Monoclinic HfZrTi4N6 from first principles

This crystal was modelled from ZrTi2N3 (P2/m; itself made from TiN by substitution) by replacing 50% of the Zr by Hf in an ordered pattern.

PBEsol: plane-wave DFT (VASP), gave the structure
MACE-MPA-0: machine-learned potential, relaxed for itself

Computing times, on virtual CPUs of a shared server
Method | k-points | One run
PBEsol (VASP) | 6×10×4 | 2.7 min on 4 CPUs
r2SCAN (VASP) | 6×10×4 | 3.9 min on 6 CPUs
MACE-MPA-0 | n/a | under 1 s on 1 CPU
One run is the wall time to compute the 12-atom cell from scratch, at fixed geometry with those k-points, plus any analysis of its bands, orbitals and charges, which differs between methods.

The density of states is a broadened average over interpolated bands, and can be 20% or more from the value at the Fermi level itself.

The crystal is monoclinic, Pm (No. 6), with a = 5.303 Å, b = 3.063 Å, c = 7.493 Å, β = 90.1°. Its sites are N 1a (0.338, 0, 0.160), 1a (0.003, 0, 0.496), 1a (0.658, 0, 0.844), 1b (0.828, 1/2, 0.163), 1b (0.497, 1/2, 0.498), 1b (0.175, 1/2, 0.839); Ti 1a (0.999, 0, 0.999), 1a (0.666, 0, 0.326), 1a (0.335, 0, 0.675), 1b (0.501, 1/2, 0.000); Hf 1b (0.169, 1/2, 0.329); Zr 1b (0.831, 1/2, 0.671).

Property | PBEsol | MACE-MPA-0
Formation energy (eV/atom) | −1.918 | −1.742
Volume per atom (Å³) | 10.14 | 10.47
Bulk modulus (GPa) | n/a | 252
Density of states within 0.4 eV of E_F (states/eV per atom) | 0.40 | n/a

It has no band gap in PBEsol, and the states at the Fermi level are mainly Ti d.

At 0 K, MACE-MPA-0 finds no imaginary vibration in a supercell of 48 atoms.